Relaxed structures: MgLa2Rh3Ge4

One point defect at a time was put into MgLa2Rh3Ge4: Rh-on-Ge antisite (site 1 of 3); Rh vacancy (5-fold site). The perfect cell has 30 atoms. Its lattice was held, and the atoms relaxed.

A neutral Rh-on-Ge antisite (site 1 of 3) in MgLa2Rh3Ge4 (P-4m2), 30-atom cell, relaxed in r2SCAN:
{"group": "C222", "cell": {"a": 6.106, "b": 18.319, "c": 10.425}, "sites": [["Ge", "2d", 0, 0, 0.5], ["Ge", "4h", 0, 0.162, 0.5], ["Ge", "4h", 0, 0.3439, 0.5], ["Ge", "4k", 0.25, 0.25, 0.1568], ["Ge", "8l", 0.2471, 0.0869, 0.8619], ["La", "4k", 0.25, 0.25, 0.73], ["La", "8l", 0.2492, 0.4178, 0.2562], ["Mg", "2a", 0, 0, 0], ["Mg", "4g", 0, 0.3258, 0], ["Rh", "2b", 0, 0.5, 0], ["Rh", "2c", 0, 0.5, 0.5], ["Rh", "4g", 0, 0.1689, 0], ["Rh", "4k", 0.25, 0.25, 0.3974], ["Rh", "8l", 0.2405, 0.0826, 0.6269]]}

A neutral Rh-on-Ge antisite (site 1 of 3) in MgLa2Rh3Ge4 (P-4m2), 30-atom cell, relaxed in PBEsol:
{"group": "C222", "cell": {"a": 6.052, "b": 18.157, "c": 10.364}, "sites": [["Ge", "2d", 0, 0, 0.5], ["Ge", "4h", 0, 0.1624, 0.5], ["Ge", "4h", 0, 0.3434, 0.5], ["Ge", "4k", 0.25, 0.25, 0.1567], ["Ge", "8l", 0.2473, 0.0869, 0.8617], ["La", "4k", 0.25, 0.25, 0.7302], ["La", "8l", 0.2488, 0.4182, 0.2572], ["Mg", "2a", 0, 0, 0], ["Mg", "4g", 0, 0.3262, 0], ["Rh", "2b", 0, 0.5, 0], ["Rh", "2c", 0, 0.5, 0.5], ["Rh", "4g", 0, 0.1693, 0], ["Rh", "4k", 0.25, 0.25, 0.3955], ["Rh", "8l", 0.2406, 0.0826, 0.6279]]}

A neutral Rh vacancy (5-fold site) in MgLa2Rh3Ge4 (P-4m2), 30-atom cell, relaxed in r2SCAN:
29
Lattice="4.3179 4.3179 0 -8.6357 4.3179 0 0 0 10.4246" pbc="T T T"
Mg -4.318 4.318 0.005
Ge 2.159 4.318 1.372
Ge -6.436 4.282 1.589
Ge -2.2 4.353 1.589
La 0 2.159 2.536
La -4.319 2.174 2.796
La -4.316 6.461 2.796
Rh 2.159 4.318 3.827
Rh -2.066 4.243 4.081
Rh -6.569 4.393 4.081
Ge -2.007 2.061 5.24
Ge 2.007 2.257 5.24
Ge -4.318 4.318 5.225
Ge -2.159 6.477 5.235
Ge -0.107 0.152 5.253
Ge 0.107 4.166 5.253
Rh 0.081 6.394 6.363
Rh -4.399 6.56 6.363
La -2.136 4.284 7.624
La -6.499 4.352 7.624
La 2.159 4.318 7.797
Ge -4.377 2.213 8.834
Ge -4.259 6.422 8.834
Ge 0 2.159 9.153
Rh -2.254 2.199 10.408
Mg -0.116 4.459 10.417
Rh -6.382 6.437 10.408
Rh -2.159 6.477 10.41
Mg -4.202 8.495 10.417

A neutral Rh vacancy (5-fold site) in MgLa2Rh3Ge4 (P-4m2), 30-atom cell, relaxed in PBEsol:
29
Lattice="4.2796 4.2796 0 -8.5591 4.2796 0 0 0 10.364" pbc="T T T"
Ge 2.14 4.28 1.439
Ge -6.392 4.254 1.549
Ge -2.167 4.305 1.549
La 0 2.14 2.564
La -4.273 2.14 2.779
La -4.286 6.419 2.779
Rh 2.14 4.28 3.898
Rh -2.076 4.225 4.006
Rh -6.483 4.334 4.006
Ge -1.965 2.091 5.242
Ge 1.965 2.189 5.242
Ge -4.28 4.28 5.187
Ge -2.14 6.419 5.197
Ge -0.052 0.173 5.256
Ge 0.052 4.107 5.256
Rh 0.082 6.342 6.334
Rh -4.362 6.497 6.334
La -6.418 4.284 7.592
La -2.141 4.275 7.592
La 2.14 4.28 7.7
Ge -4.315 2.182 8.79
Ge -4.245 6.377 8.79
Ge 0 2.14 8.967
Rh -2.196 2.163 10.348
Mg -0.063 4.366 10.344
Rh -6.363 6.396 10.348
Rh -2.14 6.419 10.347
Mg -4.217 8.472 10.344
Mg -4.28 4.28 10.361
